Magnetic moments of Fe2Mo2O7 (Fdd2)

The starting structure is that of Cu2V2O7 (Fdd2), with Cu replaced by Fe, and V replaced by Mo.

Method
VASP relaxed the atoms and the lattice in PBE+U, with PBE PAW potentials (O, Fe_pv, Mo_pv), a 520 eV cutoff, Gaussian smearing of 0.05 eV, U = 5.3 eV on Fe d, U = 4.38 eV on Mo d and 4×4×4 k-points along the computed cell's own vectors. r2SCAN was run once at that geometry, with no U, from the same starting spins. The spins are collinear and spin–orbit coupling is left out, so no moment has an orbital part. An atom's moment is the part within a sphere round it, so the atoms' moments needn't add up to the cell's. In a test, such moments on V to Ni lay typically 0.2 to 0.4 μB from measured ordered moments. In a test, a search of spin orders like the one below ended with antiparallel spins for three in four known antiferromagnets, and with parallel ones for seven in eight ferromagnets.

Computing times, on virtual CPUs of a shared Intel Xeon server
Method | k-points | Work | Runs | Total CPU time
PBE+U (VASP) | 4×4×4 | 1 cell of 22 atoms, relaxed | 8 | 12 h
r2SCAN (VASP) | 4×4×4 | 1 cell of 22 atoms, fixed geometry | 1 | 5.8 h
A total includes any relaxation, mostly from another method's geometry, and further runs for band edges, spin states, other properties or references, whose cells and meshes can differ.

The atoms moved far, or the cell changed much in shape, as it relaxed. So its bonds may not be those of the starting structure. The PBE+U formation energy is against the pure elements, each relaxed by the same method but with no U on Fe or Mo. It includes the fitted corrections of Wang et al. (2021) that the Materials Project uses: −0.687 eV for each O, −2.256 eV for each Fe and −3.202 eV for each Mo. In a test on known compounds, such values lay typically 0.05 eV per atom from measured enthalpies, and over 0.18 in one case of ten. It doesn't show whether the crystal is stable against other compounds.

Structure
The crystal is orthorhombic (Fdd2). Its 22-atom cell in extended XYZ format, in Å:
22
Lattice="4.0378 0 3.5489 4.0378 0 -3.5489 0 10.7322 3.5489" pbc="T T T"
O 6.057 5.366 0.308
O 4.038 0 -1.466
O 2.573 7.397 1.989
O 1.465 3.335 1.989
O 7.522 2.031 0.214
O 4.592 8.701 0.214
O 6.809 7.689 1.692
O 5.304 3.043 1.692
O 2.708 10.39 5.335
O 5.368 0.342 1.786
O 3.349 5.024 0.012
O 4.727 5.708 3.561
O 4.791 8.409 3.467
O 3.285 2.323 -0.082
Fe 6.499 6.909 3.567
Fe 1.576 3.824 0.018
Fe 3.595 1.542 1.792
Fe 4.48 9.19 5.341
Mo 3.238 6.791 3.535
Mo 4.837 3.941 -0.014
Mo 2.818 1.425 -1.789
Mo 5.257 9.307 1.76

Spin moments in μB, in the same order of atoms:
PBE+U: 0.02 −0.02 0.03 0.03 −0.03 −0.03 −0.02 −0.02 −0.03 −0.03 0.03 0.03 0.02 0.02 3.72 3.72 −3.72 −3.72 −0.90 −0.90 0.90 0.90
r2SCAN: 0.06 −0.06 0.02 0.02 −0.02 −0.02 −0.01 −0.01 −0.06 −0.06 0.06 0.06 0.01 0.01 3.62 3.62 −3.62 −3.62 −0.76 −0.76 0.76 0.76

Results
Property | Method and value
Net spin moment of the 22-atom cell | PBE+U gives 0.00 μB, r2SCAN gives 0.00 μB
Formation energy | PBE+U gives −1.815 eV/atom
Volume | PBE+U gives 13.98 Å³ per atom

In PBE+U the state given has antiparallel spins that cancel, and a gap at the computed k-points. Its spins started with sizes of 5 μB on Fe and 1 μB on Mo. The crystal was first relaxed from a start with parallel spins, and two other patterns of signs were then tried at that geometry. The lower lay 15 meV per atom of Fe or Mo below the first state, so it was relaxed in its turn and is the one given. The first had parallel spins, with a net moment of 20.00 μB for this cell. An order that wasn't tried may lie lower. The relaxation kept the symmetry of the atoms and their starting spins. Any distortions of under 0.02 Å were then averaged out.